Relaxed structures: Ga6Se5S

In Ga6Se5S, one Ga atom in 24 (site 4 of 6) was replaced by Ge or Hg. All runs used one cell of 48 atoms, in which the atoms and the lattice relaxed.

Ga6Se5S (P3m1), relaxed in r2SCAN+D3(BJ):
{"group": "P3m1", "cell": {"a": 3.727, "c": 23.963}, "sites": [["Ga", "1a", 0, 0, 0.0477], ["Ga", "1a", 0, 0, 0.9463], ["Ga", "1b", "1/3", "2/3", 0.2831], ["Ga", "1b", "1/3", "2/3", 0.3844], ["Ga", "1c", "2/3", "1/3", 0.6196], ["Ga", "1c", "2/3", "1/3", 0.7212], ["S", "1b", "1/3", "2/3", 0.7629], ["Se", "1a", 0, 0, 0.2344], ["Se", "1a", 0, 0, 0.4332], ["Se", "1b", "1/3", "2/3", 0.571], ["Se", "1c", "2/3", "1/3", 0.0964], ["Se", "1c", "2/3", "1/3", 0.8977]]}

Ga6Se5S (P3m1), relaxed in rVV10:
{"group": "P3m1", "cell": {"a": 3.817, "c": 23.839}, "sites": [["Ga", "1a", 0, 0, 0.0488], ["Ga", "1a", 0, 0, 0.945], ["Ga", "1b", "1/3", "2/3", 0.6185], ["Ga", "1b", "1/3", "2/3", 0.7226], ["Ga", "1c", "2/3", "1/3", 0.2818], ["Ga", "1c", "2/3", "1/3", 0.3857], ["S", "1c", "2/3", "1/3", 0.7651], ["Se", "1a", 0, 0, 0.232], ["Se", "1a", 0, 0, 0.4358], ["Se", "1b", "1/3", "2/3", 0.0989], ["Se", "1b", "1/3", "2/3", 0.8952], ["Se", "1c", "2/3", "1/3", 0.5687]]}

Ga6Se5S (P3m1), relaxed in HSE06+D3(BJ):
{"group": "P3m1", "cell": {"a": 3.701, "c": 23.368}, "sites": [["Ga", "1a", 0, 0, 0.0493], ["Ga", "1a", 0, 0, 0.9453], ["Ga", "1b", "1/3", "2/3", 0.2818], ["Ga", "1b", "1/3", "2/3", 0.3857], ["Ga", "1c", "2/3", "1/3", 0.6181], ["Ga", "1c", "2/3", "1/3", 0.7223], ["S", "1b", "1/3", "2/3", 0.7651], ["Se", "1a", 0, 0, 0.2318], ["Se", "1a", 0, 0, 0.4358], ["Se", "1b", "1/3", "2/3", 0.5682], ["Se", "1c", "2/3", "1/3", 0.0994], ["Se", "1c", "2/3", "1/3", 0.8954]]}

Ge substituting for Ga (site 4 of 6) in Ga6Se5S (P3m1), 1 in 24, relaxed in r2SCAN+D3(BJ):
{"group": "P3m1", "cell": {"a": 7.48, "c": 23.919}, "sites": [["Ga", "1a", 0, 0, 0.3801], ["Ga", "1b", "1/3", "2/3", 0.6156], ["Ga", "1b", "1/3", "2/3", 0.7172], ["Ga", "1c", "2/3", "1/3", 0.054], ["Ga", "1c", "2/3", "1/3", 0.9524], ["Ga", "3d", 0.1665, 0.333, 0.9523], ["Ga", "3d", 0.1667, 0.3333, 0.0538], ["Ga", "3d", 0.3332, 0.1666, 0.7173], ["Ga", "3d", 0.3333, 0.1666, 0.6157], ["Ga", "3d", 0.5, 0, 0.381], ["Ga", "3d", 0.5006, 0.0013, 0.2795], ["Ge", "1a", 0, 0, 0.2725], ["S", "1b", "1/3", "2/3", 0.2378], ["S", "3d", 0.35, 0.175, 0.2357], ["Se", "1a", 0, 0, 0.1024], ["Se", "1a", 0, 0, 0.9035], ["Se", "1b", "1/3", "2/3", 0.4294], ["Se", "1c", "2/3", "1/3", 0.5671], ["Se", "1c", "2/3", "1/3", 0.7657], ["Se", "3d", 0.0003, 0.5002, 0.1023], ["Se", "3d", 0.1666, 0.3332, 0.5671], ["Se", "3d", 0.1667, 0.3334, 0.7657], ["Se", "3d", 0.3335, 0.1667, 0.4292], ["Se", "3d", 0.5, 0.0001, 0.9038]]}

Ge substituting for Ga (site 4 of 6) in Ga6Se5S (P3m1), 1 in 24, relaxed in rVV10:
{"group": "P3m1", "cell": {"a": 7.659, "c": 23.825}, "sites": [["Ga", "1a", 0, 0, 0.3819], ["Ga", "1b", "1/3", "2/3", 0.6144], ["Ga", "1b", "1/3", "2/3", 0.7184], ["Ga", "1c", "2/3", "1/3", 0.0552], ["Ga", "1c", "2/3", "1/3", 0.9512], ["Ga", "3d", 0.1665, 0.333, 0.9509], ["Ga", "3d", 0.1667, 0.3334, 0.0548], ["Ga", "3d", 0.333, 0.1665, 0.7186], ["Ga", "3d", 0.3331, 0.1666, 0.6146], ["Ga", "3d", 0.5001, 0.0002, 0.3823], ["Ga", "3d", 0.5005, 0.0009, 0.2783], ["Ge", "1a", 0, 0, 0.2711], ["S", "1b", "1/3", "2/3", 0.2357], ["S", "3d", 0.3506, 0.1753, 0.2333], ["Se", "1a", 0, 0, 0.1046], ["Se", "1a", 0, 0, 0.9009], ["Se", "1b", "1/3", "2/3", 0.4317], ["Se", "1c", "2/3", "1/3", 0.5649], ["Se", "1c", "2/3", "1/3", 0.7681], ["Se", "3d", 0.0007, 0.5003, 0.1045], ["Se", "3d", 0.1666, 0.3331, 0.5646], ["Se", "3d", 0.1668, 0.3336, 0.7682], ["Se", "3d", 0.3352, 0.1676, 0.432], ["Se", "3d", 0.5001, 0.0002, 0.9012]]}

Hg substituting for Ga (site 4 of 6) in Ga6Se5S (P3m1), 1 in 24, spin-polarized, relaxed in r2SCAN+D3(BJ):
{"group": "P3m1", "cell": {"a": 7.499, "c": 23.671}, "sites": [["Ga", "1a", 0, 0, 0.3894], ["Ga", "1b", "1/3", "2/3", 0.6139], ["Ga", "1b", "1/3", "2/3", 0.7166], ["Ga", "1c", "2/3", "1/3", 0.0566], ["Ga", "1c", "2/3", "1/3", 0.9539], ["Ga", "3d", 0.1665, 0.3331, 0.0562], ["Ga", "3d", 0.1667, 0.3334, 0.9536], ["Ga", "3d", 0.3329, 0.1665, 0.6141], ["Ga", "3d", 0.333, 0.1665, 0.7167], ["Ga", "3d", 0.502, 0.0041, 0.3781], ["Ga", "3d", 0.5061, 0.0122, 0.2742], ["Hg", "1a", 0, 0, 0.2854], ["S", "1b", "1/3", "2/3", 0.2391], ["S", "3d", 0.3473, 0.1736, 0.232], ["Se", "1a", 0, 0, 0.1047], ["Se", "1a", 0, 0, 0.9047], ["Se", "1b", "1/3", "2/3", 0.4248], ["Se", "1c", "2/3", "1/3", 0.5656], ["Se", "1c", "2/3", "1/3", 0.7653], ["Se", "3d", 0.0005, 0.5003, 0.1046], ["Se", "3d", 0.1667, 0.3333, 0.5651], ["Se", "3d", 0.1668, 0.3335, 0.7655], ["Se", "3d", 0.3417, 0.1709, 0.4311], ["Se", "3d", 0.5001, 0.0003, 0.9048]]}

Hg substituting for Ga (site 4 of 6) in Ga6Se5S (P3m1), 1 in 24, spin-polarized, relaxed in rVV10:
{"group": "P3m1", "cell": {"a": 7.678, "c": 23.631}, "sites": [["Ga", "1a", 0, 0, 0.3909], ["Ga", "1b", "1/3", "2/3", 0.6133], ["Ga", "1b", "1/3", "2/3", 0.7181], ["Ga", "1c", "2/3", "1/3", 0.0571], ["Ga", "1c", "2/3", "1/3", 0.9521], ["Ga", "3d", 0.1664, 0.3329, 0.0566], ["Ga", "3d", 0.1666, 0.3332, 0.9518], ["Ga", "3d", 0.3329, 0.1664, 0.6135], ["Ga", "3d", 0.333, 0.1665, 0.7183], ["Ga", "3d", 0.5015, 0.003, 0.3794], ["Ga", "3d", 0.5059, 0.0118, 0.2732], ["Hg", "1a", 0, 0, 0.284], ["S", "1b", "1/3", "2/3", 0.2369], ["S", "3d", 0.3486, 0.1743, 0.2303], ["Se", "1a", 0, 0, 0.1063], ["Se", "1a", 0, 0, 0.9016], ["Se", "1b", "1/3", "2/3", 0.4278], ["Se", "1c", "2/3", "1/3", 0.5639], ["Se", "1c", "2/3", "1/3", 0.768], ["Se", "3d", 0.0006, 0.5003, 0.1061], ["Se", "3d", 0.1666, 0.3333, 0.5633], ["Se", "3d", 0.1668, 0.3336, 0.7682], ["Se", "3d", 0.3419, 0.1709, 0.4336], ["Se", "3d", 0.5002, 0.0003, 0.9018]]}
